Sr3As2 (R-3c)

This crystal was built from Sr3As2 (P-3m1) by relaxing it anew from a structure of space group R-3c.

Method
Structure relaxed by PBEsol in the program GPAW. Also run on that structure: the hybrid HSE06 (our DFT code). Relaxed separately: the machine-learned potential PET-OMat-S and r2SCAN (VASP).

Computing times, on virtual CPUs of a shared AMD EPYC server
Method | k-points | One run
PBEsol (GPAW) | 4×4×4 | not given
r2SCAN (VASP) | 4×4×4 | not given
TASK (VASP) | 4×4×4 | not given
HISS (our DFT code) | 2×2×2 | 44 s on 1 CPU
HSE06 (our DFT code) | 2×2×2 | 43 s on 1 CPU
PET-OMat-S | n/a | under 1 s on 1 CPU
One run is the wall time to compute the 10-atom cell from scratch, at fixed geometry with those k-points, plus any analysis of its bands, orbitals and charges, which differs between methods. Semilocal runs correct the energies, forces and stresses of HISS (our DFT code) and HSE06 (our DFT code) for a coarse k-mesh, and a single run's time leaves them out.

The HSE06 k-mesh is coarse, which can put its gap about 0.1 eV off.

Structure
data_Sr3As2
_symmetry_space_group_name_H-M 'R-3c'
_symmetry_Int_Tables_number 167
_cell_length_a 7.825
_cell_length_b 7.825
_cell_length_c 20.493
_cell_angle_alpha 90
_cell_angle_beta 90
_cell_angle_gamma 120
loop_
_atom_site_label
_atom_site_fract_x
_atom_site_fract_y
_atom_site_fract_z
As1 0 0 0.1454
Sr1 0 0.2939 0.25

Sr has 4 As at 3.05 to 3.14 Å.

Properties
Property | PBEsol | HSE06 | PET-OMat-S | r2SCAN
Band gap (eV) | 0.82 | 1.52 | n/a | 1.27
Formation energy (eV/atom) | −1.069 | n/a | −1.087 | −1.314
Volume per atom (Å³) | 36.22 | n/a | 37.72 | 37.33
Bulk modulus (GPa) | n/a | n/a | 30 | 34
Harmonic-mean electron mass (m_e) | 0.162 | 0.201 | n/a | 0.207
Shear modulus (GPa) | n/a | n/a | 14 | 15
Debye temperature from elasticity (K) | n/a | n/a | 197 | 200
Highest TO phonon at Γ (cm⁻¹) | n/a | n/a | 155 | 163

In PBEsol the gap is nearly direct; the valence edge is mainly As p; the conduction edge is mainly As s and Sr s. TASK in the program VASP disagrees on the band gap, giving 2.55 eV.

Stability
At 0 K, r2SCAN finds no imaginary vibration at the zone centre. In PBEsol another structure, of space group P-3m1, lies 27 meV/atom lower.